Relaxed structures: Ag8CuIn3

In Ag8CuIn3, every In atom was replaced by Sn, Sb or Bi. Each began in the structure of Ag8CuIn3, and the atoms and the lattice relaxed within its symmetry.

Ag8CuIn3 (P3m1), relaxed in PBEsol (our DFT code):
{"group": "P3m1", "cell": {"a": 2.973, "c": 28.4}, "sites": [["Ag", "1a", 0, 0, 0.4971], ["Ag", "1a", 0, 0, 0.6573], ["Ag", "1a", 0, 0, 0.827], ["Ag", "1a", 0, 0, 0.9877], ["Ag", "1b", "1/3", "2/3", 0.4174], ["Ag", "1c", "2/3", "1/3", 0.2764], ["Ag", "1c", "2/3", "1/3", 0.5771], ["Ag", "1c", "2/3", "1/3", 0.9073], ["Cu", "1a", 0, 0, 0.3469], ["In", "1a", 0, 0, 0.1881], ["In", "1b", "1/3", "2/3", 0.0756], ["In", "1b", "1/3", "2/3", 0.7422]]}

Ag8CuIn3 (P3m1), relaxed in optB88-vdW (VASP):
{"group": "P3m1", "cell": {"a": 3.036, "c": 28.973}, "sites": [["Ag", "1a", 0, 0, 0.497], ["Ag", "1a", 0, 0, 0.656], ["Ag", "1a", 0, 0, 0.8272], ["Ag", "1a", 0, 0, 0.9867], ["Ag", "1b", "1/3", "2/3", 0.4177], ["Ag", "1c", "2/3", "1/3", 0.2781], ["Ag", "1c", "2/3", "1/3", 0.5765], ["Ag", "1c", "2/3", "1/3", 0.9069], ["Cu", "1a", 0, 0, 0.3479], ["In", "1a", 0, 0, 0.1887], ["In", "1b", "1/3", "2/3", 0.0756], ["In", "1b", "1/3", "2/3", 0.7416]]}

Ag8CuIn3 (P3m1), relaxed in MS-B86bl (VASP):
{"group": "P3m1", "cell": {"a": 3.003, "c": 28.674}, "sites": [["Ag", "1a", 0, 0, 0.4972], ["Ag", "1a", 0, 0, 0.6577], ["Ag", "1a", 0, 0, 0.8266], ["Ag", "1a", 0, 0, 0.9875], ["Ag", "1b", "1/3", "2/3", 0.4172], ["Ag", "1c", "2/3", "1/3", 0.2766], ["Ag", "1c", "2/3", "1/3", 0.5775], ["Ag", "1c", "2/3", "1/3", 0.907], ["Cu", "1a", 0, 0, 0.3469], ["In", "1a", 0, 0, 0.1883], ["In", "1b", "1/3", "2/3", 0.0753], ["In", "1b", "1/3", "2/3", 0.7422]]}

Ag8CuIn3 (P3m1), relaxed in r2SCAN+SOC (our DFT code):
{"group": "P3m1", "cell": {"a": 3.005, "c": 28.803}, "sites": [["Ag", "1a", 0, 0, 0.4971], ["Ag", "1a", 0, 0, 0.6566], ["Ag", "1a", 0, 0, 0.8267], ["Ag", "1a", 0, 0, 0.9866], ["Ag", "1b", "1/3", "2/3", 0.4175], ["Ag", "1c", "2/3", "1/3", 0.2782], ["Ag", "1c", "2/3", "1/3", 0.5768], ["Ag", "1c", "2/3", "1/3", 0.9066], ["Cu", "1a", 0, 0, 0.3478], ["In", "1a", 0, 0, 0.1896], ["In", "1b", "1/3", "2/3", 0.075], ["In", "1b", "1/3", "2/3", 0.7417]]}

Ag8CuIn3 (P3m1), relaxed in HISS (our DFT code):
{"group": "P3m1", "cell": {"a": 3.061, "c": 28.113}, "sites": [["Ag", "1a", 0, 0, 0.4957], ["Ag", "1a", 0, 0, 0.6593], ["Ag", "1a", 0, 0, 0.8298], ["Ag", "1a", 0, 0, 0.994], ["Ag", "1b", "1/3", "2/3", 0.4141], ["Ag", "1c", "2/3", "1/3", 0.2691], ["Ag", "1c", "2/3", "1/3", 0.5774], ["Ag", "1c", "2/3", "1/3", 0.9118], ["Cu", "1a", 0, 0, 0.3416], ["In", "1a", 0, 0, 0.1813], ["In", "1b", "1/3", "2/3", 0.0815], ["In", "1b", "1/3", "2/3", 0.7445]]}

Ag8CuIn3 (P3m1), relaxed in HSE06 (our DFT code):
{"group": "P3m1", "cell": {"a": 3.069, "c": 28.081}, "sites": [["Ag", "1a", 0, 0, 0.4956], ["Ag", "1a", 0, 0, 0.6587], ["Ag", "1a", 0, 0, 0.8298], ["Ag", "1a", 0, 0, 0.9937], ["Ag", "1b", "1/3", "2/3", 0.4142], ["Ag", "1c", "2/3", "1/3", 0.2698], ["Ag", "1c", "2/3", "1/3", 0.577], ["Ag", "1c", "2/3", "1/3", 0.9117], ["Cu", "1a", 0, 0, 0.342], ["In", "1a", 0, 0, 0.1817], ["In", "1b", "1/3", "2/3", 0.0816], ["In", "1b", "1/3", "2/3", 0.7442]]}

Ag8CuSn3 (P3m1), unstable to distortion according to a learned potential, relaxed in PBEsol (our DFT code):
{"group": "P3m1", "cell": {"a": 3.033, "c": 28.061}, "sites": [["Ag", "1a", 0, 0, 0.4956], ["Ag", "1a", 0, 0, 0.6546], ["Ag", "1a", 0, 0, 0.8293], ["Ag", "1a", 0, 0, 0.989], ["Ag", "1b", "1/3", "2/3", 0.416], ["Ag", "1c", "2/3", "1/3", 0.2765], ["Ag", "1c", "2/3", "1/3", 0.5751], ["Ag", "1c", "2/3", "1/3", 0.909], ["Cu", "1a", 0, 0, 0.3464], ["Sn", "1a", 0, 0, 0.1892], ["Sn", "1b", "1/3", "2/3", 0.0772], ["Sn", "1b", "1/3", "2/3", 0.742]]}

Ag8CuSn3 (P3m1), unstable to distortion according to a learned potential, relaxed in r2SCAN+SOC (our DFT code):
{"group": "P3m1", "cell": {"a": 3.055, "c": 28.861}, "sites": [["Ag", "1a", 0, 0, 0.4966], ["Ag", "1a", 0, 0, 0.6535], ["Ag", "1a", 0, 0, 0.8274], ["Ag", "1a", 0, 0, 0.985], ["Ag", "1b", "1/3", "2/3", 0.4179], ["Ag", "1c", "2/3", "1/3", 0.2811], ["Ag", "1c", "2/3", "1/3", 0.5753], ["Ag", "1c", "2/3", "1/3", 0.9059], ["Cu", "1a", 0, 0, 0.3496], ["Sn", "1a", 0, 0, 0.1951], ["Sn", "1b", "1/3", "2/3", 0.072], ["Sn", "1b", "1/3", "2/3", 0.7407]]}

Ag8CuSn3 (P3m1), unstable to distortion according to a learned potential, relaxed in HISS (our DFT code):
{"group": "P3m1", "cell": {"a": 3.057, "c": 29.23}, "sites": [["Ag", "1a", 0, 0, 0.4966], ["Ag", "1a", 0, 0, 0.6544], ["Ag", "1a", 0, 0, 0.8291], ["Ag", "1a", 0, 0, 0.9875], ["Ag", "1b", "1/3", "2/3", 0.4177], ["Ag", "1c", "2/3", "1/3", 0.2774], ["Ag", "1c", "2/3", "1/3", 0.5751], ["Ag", "1c", "2/3", "1/3", 0.9084], ["Cu", "1a", 0, 0, 0.3476], ["Sn", "1a", 0, 0, 0.191], ["Sn", "1b", "1/3", "2/3", 0.0738], ["Sn", "1b", "1/3", "2/3", 0.7414]]}

Ag8CuSn3 (P3m1), unstable to distortion according to a learned potential, relaxed in HSE06 (our DFT code):
{"group": "P3m1", "cell": {"a": 3.063, "c": 29.19}, "sites": [["Ag", "1a", 0, 0, 0.4964], ["Ag", "1a", 0, 0, 0.654], ["Ag", "1a", 0, 0, 0.8294], ["Ag", "1a", 0, 0, 0.9876], ["Ag", "1b", "1/3", "2/3", 0.4176], ["Ag", "1c", "2/3", "1/3", 0.2777], ["Ag", "1c", "2/3", "1/3", 0.5748], ["Ag", "1c", "2/3", "1/3", 0.9086], ["Cu", "1a", 0, 0, 0.3477], ["Sn", "1a", 0, 0, 0.1909], ["Sn", "1b", "1/3", "2/3", 0.0741], ["Sn", "1b", "1/3", "2/3", 0.7414]]}

Ag8CuSb3 (P3m1), unstable to distortion according to a learned potential, relaxed in PBEsol (our DFT code):
{"group": "P3m1", "cell": {"a": 3.044, "c": 28.214}, "sites": [["Ag", "1a", 0, 0, 0.4949], ["Ag", "1a", 0, 0, 0.653], ["Ag", "1a", 0, 0, 0.8313], ["Ag", "1a", 0, 0, 0.9897], ["Ag", "1b", "1/3", "2/3", 0.4158], ["Ag", "1c", "2/3", "1/3", 0.2768], ["Ag", "1c", "2/3", "1/3", 0.574], ["Ag", "1c", "2/3", "1/3", 0.9104], ["Cu", "1a", 0, 0, 0.3465], ["Sb", "1a", 0, 0, 0.1899], ["Sb", "1b", "1/3", "2/3", 0.0755], ["Sb", "1b", "1/3", "2/3", 0.7421]]}

Ag8CuSb3 (P3m1), unstable to distortion according to a learned potential, relaxed in r2SCAN+SOC (our DFT code):
{"group": "P3m1", "cell": {"a": 3.099, "c": 28.583}, "sites": [["Ag", "1a", 0, 0, 0.4952], ["Ag", "1a", 0, 0, 0.6511], ["Ag", "1a", 0, 0, 0.8298], ["Ag", "1a", 0, 0, 0.9863], ["Ag", "1b", "1/3", "2/3", 0.4172], ["Ag", "1c", "2/3", "1/3", 0.2818], ["Ag", "1c", "2/3", "1/3", 0.5733], ["Ag", "1c", "2/3", "1/3", 0.9079], ["Cu", "1a", 0, 0, 0.3499], ["Sb", "1a", 0, 0, 0.1964], ["Sb", "1b", "1/3", "2/3", 0.071], ["Sb", "1b", "1/3", "2/3", 0.7402]]}

Ag8CuSb3 (P3m1), unstable to distortion according to a learned potential, relaxed in HISS (our DFT code):
{"group": "P3m1", "cell": {"a": 3.07, "c": 29.334}, "sites": [["Ag", "1a", 0, 0, 0.496], ["Ag", "1a", 0, 0, 0.6533], ["Ag", "1a", 0, 0, 0.8297], ["Ag", "1a", 0, 0, 0.9878], ["Ag", "1b", "1/3", "2/3", 0.4176], ["Ag", "1c", "2/3", "1/3", 0.2773], ["Ag", "1c", "2/3", "1/3", 0.5749], ["Ag", "1c", "2/3", "1/3", 0.9088], ["Cu", "1a", 0, 0, 0.3475], ["Sb", "1a", 0, 0, 0.1934], ["Sb", "1b", "1/3", "2/3", 0.0713], ["Sb", "1b", "1/3", "2/3", 0.7424]]}

Ag8CuSb3 (P3m1), unstable to distortion according to a learned potential, relaxed in HSE06 (our DFT code):
{"group": "P3m1", "cell": {"a": 3.074, "c": 29.263}, "sites": [["Ag", "1a", 0, 0, 0.4957], ["Ag", "1a", 0, 0, 0.6529], ["Ag", "1a", 0, 0, 0.8302], ["Ag", "1a", 0, 0, 0.9882], ["Ag", "1b", "1/3", "2/3", 0.4171], ["Ag", "1c", "2/3", "1/3", 0.2772], ["Ag", "1c", "2/3", "1/3", 0.5746], ["Ag", "1c", "2/3", "1/3", 0.9093], ["Cu", "1a", 0, 0, 0.3473], ["Sb", "1a", 0, 0, 0.1928], ["Sb", "1b", "1/3", "2/3", 0.0722], ["Sb", "1b", "1/3", "2/3", 0.7424]]}

Ag8CuBi3 (P3m1), unstable to distortion according to a learned potential, relaxed in PBEsol (our DFT code):
{"group": "P3m1", "cell": {"a": 3.157, "c": 28.043}, "sites": [["Ag", "1a", 0, 0, 0.4948], ["Ag", "1a", 0, 0, 0.6474], ["Ag", "1a", 0, 0, 0.8305], ["Ag", "1a", 0, 0, 0.9839], ["Ag", "1b", "1/3", "2/3", 0.4187], ["Ag", "1c", "2/3", "1/3", 0.2859], ["Ag", "1c", "2/3", "1/3", 0.571], ["Ag", "1c", "2/3", "1/3", 0.9071], ["Bi", "1a", 0, 0, 0.1977], ["Bi", "1b", "1/3", "2/3", 0.0715], ["Bi", "1b", "1/3", "2/3", 0.7389], ["Cu", "1a", 0, 0, 0.3527]]}

Ag8CuBi3 (P3m1), unstable to distortion according to a learned potential, relaxed in optB88-vdW (VASP):
{"group": "P3m1", "cell": {"a": 3.226, "c": 28.435}, "sites": [["Ag", "1a", 0, 0, 0.4944], ["Ag", "1a", 0, 0, 0.6464], ["Ag", "1a", 0, 0, 0.8309], ["Ag", "1a", 0, 0, 0.9836], ["Ag", "1b", "1/3", "2/3", 0.4187], ["Ag", "1c", "2/3", "1/3", 0.2869], ["Ag", "1c", "2/3", "1/3", 0.5703], ["Ag", "1c", "2/3", "1/3", 0.9072], ["Bi", "1a", 0, 0, 0.1982], ["Bi", "1b", "1/3", "2/3", 0.0717], ["Bi", "1b", "1/3", "2/3", 0.7386], ["Cu", "1a", 0, 0, 0.3531]]}

Ag8CuBi3 (P3m1), unstable to distortion according to a learned potential, relaxed in MS-B86bl (VASP):
{"group": "P3m1", "cell": {"a": 3.18, "c": 28.488}, "sites": [["Ag", "1a", 0, 0, 0.495], ["Ag", "1a", 0, 0, 0.6475], ["Ag", "1a", 0, 0, 0.8297], ["Ag", "1a", 0, 0, 0.9834], ["Ag", "1b", "1/3", "2/3", 0.419], ["Ag", "1c", "2/3", "1/3", 0.2866], ["Ag", "1c", "2/3", "1/3", 0.5712], ["Ag", "1c", "2/3", "1/3", 0.9064], ["Bi", "1a", 0, 0, 0.199], ["Bi", "1b", "1/3", "2/3", 0.0703], ["Bi", "1b", "1/3", "2/3", 0.7385], ["Cu", "1a", 0, 0, 0.3534]]}

Ag8CuBi3 (P3m1), unstable to distortion according to a learned potential, relaxed in r2SCAN+SOC (our DFT code):
{"group": "P3m1", "cell": {"a": 3.203, "c": 28.727}, "sites": [["Ag", "1a", 0, 0, 0.4952], ["Ag", "1a", 0, 0, 0.6451], ["Ag", "1a", 0, 0, 0.8297], ["Ag", "1a", 0, 0, 0.9801], ["Ag", "1b", "1/3", "2/3", 0.4202], ["Ag", "1c", "2/3", "1/3", 0.291], ["Ag", "1c", "2/3", "1/3", 0.5702], ["Ag", "1c", "2/3", "1/3", 0.9047], ["Bi", "1a", 0, 0, 0.2027], ["Bi", "1b", "1/3", "2/3", 0.068], ["Bi", "1b", "1/3", "2/3", 0.7371], ["Cu", "1a", 0, 0, 0.3559]]}

Ag8CuBi3 (P3m1), unstable to distortion according to a learned potential, relaxed in HISS (our DFT code):
{"group": "P3m1", "cell": {"a": 3.216, "c": 28.354}, "sites": [["Ag", "1a", 0, 0, 0.495], ["Ag", "1a", 0, 0, 0.6501], ["Ag", "1a", 0, 0, 0.8304], ["Ag", "1a", 0, 0, 0.9873], ["Ag", "1b", "1/3", "2/3", 0.4169], ["Ag", "1c", "2/3", "1/3", 0.2807], ["Ag", "1c", "2/3", "1/3", 0.5724], ["Ag", "1c", "2/3", "1/3", 0.9089], ["Bi", "1a", 0, 0, 0.1933], ["Bi", "1b", "1/3", "2/3", 0.0757], ["Bi", "1b", "1/3", "2/3", 0.7404], ["Cu", "1a", 0, 0, 0.349]]}

Ag8CuBi3 (P3m1), unstable to distortion according to a learned potential, relaxed in HSE06 (our DFT code):
{"group": "P3m1", "cell": {"a": 3.223, "c": 28.278}, "sites": [["Ag", "1a", 0, 0, 0.4949], ["Ag", "1a", 0, 0, 0.6497], ["Ag", "1a", 0, 0, 0.8306], ["Ag", "1a", 0, 0, 0.987], ["Ag", "1b", "1/3", "2/3", 0.4169], ["Ag", "1c", "2/3", "1/3", 0.2811], ["Ag", "1c", "2/3", "1/3", 0.5722], ["Ag", "1c", "2/3", "1/3", 0.9088], ["Bi", "1a", 0, 0, 0.1933], ["Bi", "1b", "1/3", "2/3", 0.0758], ["Bi", "1b", "1/3", "2/3", 0.7403], ["Cu", "1a", 0, 0, 0.3492]]}
